Relaxed structures: CuAlF5

In CuAlF5, every Cu atom was replaced by Cd or Sn. Each began in the structure of CuAlF5, and the atoms and the lattice relaxed within its symmetry.

CuAlF5 (Immm), spin-polarized, unstable to distortion according to a learned potential, relaxed in r2SCAN (VASP):
{"group": "Immm", "cell": {"a": 3.544, "b": 6.138, "c": 7.292}, "sites": [["Al", "2c", 0, 0, 0.5], ["Cu", "2a", 0, 0, 0], ["F", "2d", 0, 0.5, 0], ["F", "4h", 0, 0.294, 0.5], ["F", "4i", 0, 0, 0.2532]]}

CuAlF5 (Immm), spin-polarized, unstable to distortion according to a learned potential, relaxed in PBEsol (GPAW):
{"group": "Immm", "cell": {"a": 3.573, "b": 6.165, "c": 7.352}, "sites": [["Al", "2c", 0, 0, 0.5], ["Cu", "2a", 0, 0, 0], ["F", "2d", 0, 0.5, 0], ["F", "4h", 0, 0.2959, 0.5], ["F", "4i", 0, 0, 0.2531]]}

CdAlF5 (Immm), relaxed in PBEsol (GPAW):
{"group": "Immm", "cell": {"a": 3.663, "b": 6.424, "c": 7.846}, "sites": [["Al", "2c", 0, 0, 0.5], ["Cd", "2a", 0, 0, 0], ["F", "2d", 0, 0.5, 0], ["F", "4h", 0, 0.2865, 0.5], ["F", "4i", 0, 0, 0.2723]]}

SnAlF5 (Immm), unstable to distortion according to a learned potential, relaxed in r2SCAN (VASP):
{"group": "Immm", "cell": {"a": 3.722, "b": 6.818, "c": 8.17}, "sites": [["Al", "2c", 0, 0, 0.5], ["F", "2d", 0, 0.5, 0], ["F", "4h", 0, 0.2673, 0.5], ["F", "4i", 0, 0, 0.2831], ["Sn", "2a", 0, 0, 0]]}

SnAlF5 (Immm), unstable to distortion according to a learned potential, relaxed in PBEsol (GPAW):
{"group": "Immm", "cell": {"a": 3.745, "b": 6.808, "c": 8.173}, "sites": [["Al", "2c", 0, 0, 0.5], ["F", "2d", 0, 0.5, 0], ["F", "4h", 0, 0.2708, 0.5], ["F", "4i", 0, 0, 0.2813], ["Sn", "2a", 0, 0, 0]]}

CdAlF5 (Immm), held on the lattice of CuAlF5, relaxed in r2SCAN (VASP):
{"group": "Immm", "cell": {"a": 3.544, "b": 6.138, "c": 7.292}, "sites": [["Al", "2c", 0, 0, 0.5], ["Cd", "2a", 0, 0, 0], ["F", "2d", 0, 0.5, 0], ["F", "4h", 0, 0.2877, 0.5], ["F", "4i", 0, 0, 0.2713]]}

CdAlF5 (Immm), held on the lattice of CuAlF5, relaxed in PBEsol (GPAW):
{"group": "Immm", "cell": {"a": 3.573, "b": 6.166, "c": 7.352}, "sites": [["Al", "2c", 0, 0, 0.5], ["Cd", "2a", 0, 0, 0], ["F", "2d", 0, 0.5, 0], ["F", "4h", 0, 0.29, 0.5], ["F", "4i", 0, 0, 0.2693]]}
